Relaxed structures: CuAlO2

In CuAlO2, one Al atom in 7 was replaced by Ge, Cd or Au. All runs used one cell of 28 atoms, in which the atoms and the lattice relaxed.

Ge substituting for Al in CuAlO2 (R-3m), 1 in 7, relaxed in r2SCAN (VASP):
{"group": "R-3", "cell": {"a": 7.536, "c": 17.294}, "sites": [["Al", "18f", 0.0448, 0.8103, 0.6665], ["Cu", "3b", 0, 0, 0.5], ["Cu", "18f", 0.0479, 0.8056, 0.1679], ["Ge", "3a", 0, 0, 0], ["O", "6c", 0, 0, 0.3897], ["O", "18f", 0.0458, 0.8082, 0.2782], ["O", "18f", 0.0476, 0.8095, 0.0568]]}

Ge substituting for Al in CuAlO2 (R-3m), 1 in 7, relaxed in PBE (VASP):
{"group": "R-3", "cell": {"a": 7.654, "c": 17.412}, "sites": [["Al", "18f", 0.0446, 0.8102, 0.6665], ["Cu", "3b", 0, 0, 0.5], ["Cu", "18f", 0.049, 0.8053, 0.168], ["Ge", "3a", 0, 0, 0], ["O", "6c", 0, 0, 0.3895], ["O", "18f", 0.0457, 0.8081, 0.2781], ["O", "18f", 0.0482, 0.8078, 0.0571]]}

Cd substituting for Al in CuAlO2 (R-3m), 1 in 7, spin-polarized, relaxed in r2SCAN (VASP):
{"group": "R-3", "cell": {"a": 7.742, "c": 16.957}, "sites": [["Al", "18f", 0.0429, 0.8098, 0.667], ["Cd", "3a", 0, 0, 0], ["Cu", "3b", 0, 0, 0.5], ["Cu", "18f", 0.0508, 0.7943, 0.1678], ["O", "6c", 0, 0, 0.3887], ["O", "18f", 0.0428, 0.8069, 0.2762], ["O", "18f", 0.0559, 0.7793, 0.0606]]}

Cd substituting for Al in CuAlO2 (R-3m), 1 in 7, spin-polarized, relaxed in PBE (VASP):
{"group": "R-3", "cell": {"a": 7.847, "c": 17.102}, "sites": [["Al", "18f", 0.043, 0.2332, 0.1671], ["Cd", "3b", 0, 0, 0.5], ["Cu", "3a", 0, 0, 0], ["Cu", "18f", 0.0509, 0.2565, 0.6678], ["O", "6c", 0, 0, 0.1115], ["O", "18f", 0.0429, 0.2359, 0.7762], ["O", "18f", 0.0558, 0.2763, 0.5604]]}

Au substituting for Al in CuAlO2 (R-3m), 1 in 7, spin-polarized, relaxed in r2SCAN (VASP):
{"group": "R-3", "cell": {"a": 7.708, "c": 17.032}, "sites": [["Al", "18f", 0.0421, 0.2319, 0.1668], ["Au", "3b", 0, 0, 0.5], ["Cu", "3a", 0, 0, 0], ["Cu", "18f", 0.049, 0.2495, 0.668], ["O", "6c", 0, 0, 0.1109], ["O", "18f", 0.0434, 0.2361, 0.7769], ["O", "18f", 0.0548, 0.2715, 0.5602]]}

Au substituting for Al in CuAlO2 (R-3m), 1 in 7, spin-polarized, relaxed in PBE (VASP):
{"group": "R-3", "cell": {"a": 7.813, "c": 17.174}, "sites": [["Al", "18f", 0.0423, 0.2322, 0.1669], ["Au", "3b", 0, 0, 0.5], ["Cu", "3a", 0, 0, 0], ["Cu", "18f", 0.0494, 0.2504, 0.6679], ["O", "6c", 0, 0, 0.1111], ["O", "18f", 0.0435, 0.2362, 0.7769], ["O", "18f", 0.0549, 0.2718, 0.5602]]}
